Crystal record: CdAl4 (R-3m)

The starting structure is that of Al (Fm-3m), with 1/5 of the Al replaced by Cd in one ordered arrangement.

PBEsol: plane-wave DFT (VASP), gave the structure
SevenNet-0: machine-learned potential, relaxed for itself

Computing times, on virtual CPUs of a shared server
Method | k-points | One run
PBEsol (VASP) | 13×13×13 | 2 min on 1 CPU
SevenNet-0 | n/a | under 1 s on 1 CPU
One run is the wall time to compute the 5-atom cell from scratch, at fixed geometry with those k-points, plus any analysis of its bands, orbitals and charges, which differs between methods.

The density of states is a broadened average over interpolated bands, and can be 20% or more from the value at the Fermi level itself.

The crystal is trigonal (R-3m). Its primitive cell in POSCAR format:
CdAl4
1.0
1.4396 2.4934 0
-1.4396 2.4934 0
0 -1.6623 12.1061
Al Cd
4 1
Direct
0.595 0.595 0.785
0.198 0.198 0.5941
0.802 0.802 0.4059
0.405 0.405 0.215
0 0 0

At 0 K, local-orbital PBE in the program CP2K finds no imaginary vibration at the zone centre. In PBEsol it is unstable against its elements.

Property | PBEsol | SevenNet-0
Formation energy (eV/atom) | 0.052 | 0.051
Volume per atom (Å³) | 17.38 | 17.94
Bulk modulus (GPa) | n/a | 62
Density of states at E_F (states/eV per atom) | 0.43 | n/a
Highest phonon at Γ (cm⁻¹) | n/a | 262

It has no band gap in PBEsol, and the states at the Fermi level are mainly Al p and Al s.